Relaxed structures: SrAu2GaSn

In SrAu2GaSn, every Ga atom was replaced by Al, Ge or In. Each began in the structure of SrAu2GaSn, and the atoms and the lattice relaxed within its symmetry.

SrAu2GaSn (Imm2), relaxed in r2SCAN (our DFT code):
{"group": "Imm2", "cell": {"a": 4.393, "b": 4.487, "c": 11.743}, "sites": [["Au", "2a", 0, 0, 0.6026], ["Au", "2b", 0, 0.5, 0.277], ["Ga", "2a", 0, 0, 0.389], ["Sn", "2b", 0, 0.5, 0.7446], ["Sr", "2a", 0, 0, 0.0019]]}

SrAu2GaSn (Imm2), relaxed in r2SCAN+rVV10 (our DFT code):
{"group": "Imm2", "cell": {"a": 4.35, "b": 4.445, "c": 11.735}, "sites": [["Au", "2a", 0, 0, 0.6025], ["Au", "2b", 0, 0.5, 0.2752], ["Ga", "2a", 0, 0, 0.3899], ["Sn", "2b", 0, 0.5, 0.7453], ["Sr", "2a", 0, 0, 0.0022]]}

SrAu2GaSn (Imm2), relaxed in OFR2 (VASP):
{"group": "Imm2", "cell": {"a": 4.339, "b": 4.432, "c": 11.707}, "sites": [["Au", "2a", 0, 0, 0.6028], ["Au", "2b", 0, 0.5, 0.2749], ["Ga", "2a", 0, 0, 0.3903], ["Sn", "2b", 0, 0.5, 0.7452], ["Sr", "2a", 0, 0, 0.0019]]}

SrAu2GaSn (Imm2), relaxed in HSE03 (our DFT code):
{"group": "Imm2", "cell": {"a": 4.401, "b": 4.507, "c": 11.787}, "sites": [["Au", "2a", 0, 0, 0.6034], ["Au", "2b", 0, 0.5, 0.2761], ["Ga", "2a", 0, 0, 0.3895], ["Sn", "2b", 0, 0.5, 0.7445], ["Sr", "2a", 0, 0, 0.0016]]}

SrAu2AlSn (Imm2), relaxed in PBEsol (our DFT code):
{"group": "Imm2", "cell": {"a": 4.421, "b": 4.426, "c": 11.579}, "sites": [["Al", "2a", 0, 0, 0.6117], ["Au", "2a", 0, 0, 0.3993], ["Au", "2b", 0, 0.5, 0.2249], ["Sn", "2b", 0, 0.5, 0.7546], ["Sr", "2a", 0, 0, 0.9944]]}

SrAu2AlSn (Imm2), relaxed in r2SCAN+rVV10 (our DFT code):
{"group": "Imm2", "cell": {"a": 4.452, "b": 4.492, "c": 11.485}, "sites": [["Al", "2a", 0, 0, 0.3863], ["Au", "2a", 0, 0, 0.6006], ["Au", "2b", 0, 0.5, 0.279], ["Sn", "2b", 0, 0.5, 0.7443], ["Sr", "2a", 0, 0, 0.0049]]}

SrAu2AlSn (Imm2), relaxed in HSE06 (our DFT code):
{"group": "Imm2", "cell": {"a": 4.439, "b": 4.485, "c": 11.733}, "sites": [["Al", "2a", 0, 0, 0.3876], ["Au", "2a", 0, 0, 0.5995], ["Au", "2b", 0, 0.5, 0.2786], ["Sn", "2b", 0, 0.5, 0.7445], ["Sr", "2a", 0, 0, 0.0048]]}

SrAu2GeSn (Imm2), relaxed in PBEsol (our DFT code):
{"group": "Imm2", "cell": {"a": 4.286, "b": 4.442, "c": 11.802}, "sites": [["Au", "2a", 0, 0, 0.605], ["Au", "2b", 0, 0.5, 0.2737], ["Ge", "2a", 0, 0, 0.3938], ["Sn", "2b", 0, 0.5, 0.7431], ["Sr", "2a", 0, 0, 0.9994]]}

SrAu2GeSn (Imm2), relaxed in r2SCAN+rVV10 (our DFT code):
{"group": "Imm2", "cell": {"a": 4.283, "b": 4.463, "c": 11.844}, "sites": [["Au", "2a", 0, 0, 0.6046], ["Au", "2b", 0, 0.5, 0.2748], ["Ge", "2a", 0, 0, 0.3933], ["Sn", "2b", 0, 0.5, 0.7428], ["Sr", "2a", 0, 0, 0.9996]]}

SrAu2GeSn (Imm2), relaxed in HSE06 (our DFT code):
{"group": "Imm2", "cell": {"a": 4.295, "b": 4.475, "c": 11.983}, "sites": [["Au", "2a", 0, 0, 0.6042], ["Au", "2b", 0, 0.5, 0.2744], ["Ge", "2a", 0, 0, 0.3933], ["Sn", "2b", 0, 0.5, 0.7439], ["Sr", "2a", 0, 0, 0.9993]]}

SrAu2InSn (Imm2), unstable to distortion according to a learned potential, relaxed in PBEsol (our DFT code):
{"group": "Imm2", "cell": {"a": 4.261, "b": 4.495, "c": 12.67}, "sites": [["Au", "2a", 0, 0, 0.3958], ["Au", "2b", 0, 0.5, 0.2499], ["In", "2a", 0, 0, 0.6063], ["Sn", "2b", 0, 0.5, 0.7543], ["Sr", "2a", 0, 0, 0.9786]]}

SrAu2InSn (Imm2), unstable to distortion according to a learned potential, relaxed in r2SCAN+rVV10 (our DFT code):
{"group": "Imm2", "cell": {"a": 4.351, "b": 4.479, "c": 12.568}, "sites": [["Au", "2a", 0, 0, 0.3951], ["Au", "2b", 0, 0.5, 0.2455], ["In", "2a", 0, 0, 0.6072], ["Sn", "2b", 0, 0.5, 0.7557], ["Sr", "2a", 0, 0, 0.9813]]}

SrAu2InSn (Imm2), unstable to distortion according to a learned potential, relaxed in OFR2 (VASP):
{"group": "Imm2", "cell": {"a": 4.327, "b": 4.489, "c": 12.539}, "sites": [["Au", "2a", 0, 0, 0.3949], ["Au", "2b", 0, 0.5, 0.2473], ["In", "2a", 0, 0, 0.6072], ["Sn", "2b", 0, 0.5, 0.755], ["Sr", "2a", 0, 0, 0.9805]]}

SrAu2InSn (Imm2), unstable to distortion according to a learned potential, relaxed in HSE06 (our DFT code):
{"group": "Imm2", "cell": {"a": 4.523, "b": 4.549, "c": 12.282}, "sites": [["Au", "2a", 0, 0, 0.6096], ["Au", "2b", 0, 0.5, 0.2616], ["In", "2a", 0, 0, 0.3912], ["Sn", "2b", 0, 0.5, 0.7402], ["Sr", "2a", 0, 0, 0.0125]]}

SrAu2InSn (Imm2), unstable to distortion according to a learned potential, relaxed in HSE03 (our DFT code):
{"group": "Imm2", "cell": {"a": 4.533, "b": 4.551, "c": 12.294}, "sites": [["Au", "2a", 0, 0, 0.6096], ["Au", "2b", 0, 0.5, 0.2614], ["In", "2a", 0, 0, 0.3912], ["Sn", "2b", 0, 0.5, 0.7402], ["Sr", "2a", 0, 0, 0.0127]]}
